Relaxed structures: Ni3Cu

In Ni3Cu, a fraction x of the Cu atoms was replaced by Ag. Every composition used one cell of 12 atoms with 3 of these sites, and the atoms and the lattice relaxed.

Ni3Cu (R-3m), spin-polarized, relaxed in r2SCAN:
{"group": "R-3m", "cell": {"a": 2.472, "c": 24.304}, "sites": [["Cu", "3b", 0, 0, 0.5], ["Ni", "3a", 0, 0, 0], ["Ni", "6c", 0, 0, 0.2516]]}

Ni3Cu (started in R-3m), spin-polarized, relaxed in HSEsol (doubtful):
{"group": "C2/m", "cell": {"a": 4.273, "b": 2.469, "c": 8.384, "beta": 99.88}, "sites": [["Cu", "2d", 0, 0.5, 0.5], ["Ni", "2a", 0, 0, 0], ["Ni", "4i", 0.2487, 0.5, 0.2461]]}

Ni9Cu2Ag (C2/m), spin-polarized, relaxed in PBEsol (doubtful: it relaxed to a cell whose proportions differ from the given one's by over 8%):
{"group": "C2/m", "cell": {"a": 4.329, "b": 7.493, "c": 8.306, "beta": 100.0}, "sites": [["Ag", "2c", 0, 0, 0.5], ["Cu", "4h", 0, 0.3333, 0.5], ["Ni", "2b", 0, 0.5, 0], ["Ni", "4g", 0, 0.1658, 0], ["Ni", "4i", 0.2473, 0.5, 0.76], ["Ni", "8j", 0.2438, 0.3304, 0.2397]]}

Ni9Cu2Ag (C2/m), spin-polarized, relaxed in HSE06 (doubtful):
{"group": "C2/m", "cell": {"a": 4.409, "b": 7.651, "c": 8.626, "beta": 99.96}, "sites": [["Ag", "2c", 0, 0, 0.5], ["Cu", "4h", 0, 0.3332, 0.5], ["Ni", "2b", 0, 0.5, 0], ["Ni", "4g", 0, 0.1651, 0], ["Ni", "4i", 0.246, 0.5, 0.7587], ["Ni", "8j", 0.2441, 0.3291, 0.2409]]}

Ni9Cu2Ag (C2/m), spin-polarized, relaxed in HSEsol:
{"group": "C2/m", "cell": {"a": 4.34, "b": 7.523, "c": 8.504, "beta": 99.94}, "sites": [["Ag", "2c", 0, 0, 0.5], ["Cu", "4h", 0, 0.3332, 0.5], ["Ni", "2b", 0, 0.5, 0], ["Ni", "4g", 0, 0.1648, 0], ["Ni", "4i", 0.2464, 0.5, 0.7592], ["Ni", "8j", 0.2441, 0.33, 0.2404]]}

Ni9CuAg2 (C2/m), spin-polarized, relaxed in PBEsol (doubtful: it relaxed to a cell whose proportions differ from the given one's by over 8%):
{"group": "C2/m", "cell": {"a": 4.404, "b": 7.624, "c": 8.387, "beta": 100.08}, "sites": [["Ag", "4h", 0, 0.1667, 0.5], ["Cu", "2d", 0, 0.5, 0.5], ["Ni", "2a", 0, 0, 0], ["Ni", "4g", 0, 0.3323, 0], ["Ni", "4i", 0.2396, 0.5, 0.234], ["Ni", "8j", 0.2476, 0.164, 0.2344]]}

Ni3Ag (C2/m), spin-polarized, relaxed in r2SCAN:
{"group": "C2/m", "cell": {"a": 4.513, "b": 2.605, "c": 8.515, "beta": 100.15}, "sites": [["Ag", "2d", 0, 0.5, 0.5], ["Ni", "2a", 0, 0, 0], ["Ni", "4i", 0.2426, 0.5, 0.2279]]}

Ni3Ag (C2/m), spin-polarized, relaxed in PBEsol (doubtful: it relaxed to a cell whose proportions differ from the given one's by over 8%):
{"group": "C2/m", "cell": {"a": 4.488, "b": 2.589, "c": 8.441, "beta": 100.2}, "sites": [["Ag", "2d", 0, 0.5, 0.5], ["Ni", "2a", 0, 0, 0], ["Ni", "4i", 0.2432, 0.5, 0.2294]]}
